Relaxed structures: VMn5Ga4

Films of VMn5Ga4 were cut with (110) or (101) faces. Each has the bulk's composition, and bare surfaces. Indices refer to the conventional cell of the ordered crystal (P4/mmm). On the cubic axes of the simpler crystal in which V and Ga aren't told apart, (110) is of the type {110} and (101) is of the type {510}. The in-plane lattice was held at the bulk's, and all atoms relaxed.

The (101) surface of VMn5Ga4 (P4/mmm), 11.1 Å film, spin-polarized, relaxed in PBEsol (doubtful):
40
Lattice="15.6833 0 0 0 2.8287 0 0 0 23.6375" pbc="T T F"
Mn 1.024 1.414 6.105
Ga 9.115 0 6.849
Mn 4.187 1.414 7.104
Ga 12.204 0 7.181
V 15.15 0 7.511
Ga 2.238 0 7.877
Mn 7.415 1.414 7.947
Mn 10.529 1.414 8.403
Mn 13.53 1.414 8.663
Ga 5.497 0 8.767
Mn 0.493 1.414 9.062
Ga 8.781 0 9.588
Mn 3.476 1.414 9.714
Ga 11.901 0 9.965
V 14.615 0 10.368
Mn 6.855 1.414 10.52
Ga 1.665 0 10.766
Mn 10.18 1.414 11.201
Ga 4.872 0 11.399
Mn 13.092 1.414 11.617
Mn 0.04 1.414 12.02
Ga 8.26 0 12.239
Mn 2.952 1.414 12.437
Ga 11.468 0 12.872
Mn 6.277 1.414 13.117
V 14.201 0 13.269
Ga 1.231 0 13.672
Mn 9.656 1.414 13.924
Ga 4.351 0 14.05
Mn 12.639 1.414 14.575
Ga 7.636 0 14.871
Mn 15.285 1.414 14.975
Mn 2.604 1.414 15.235
Mn 5.717 1.414 15.69
Ga 10.894 0 15.76
V 13.666 0 16.126
Ga 0.928 0 16.457
Mn 8.945 1.414 16.533
Ga 4.017 0 16.788
Mn 12.109 1.414 17.533
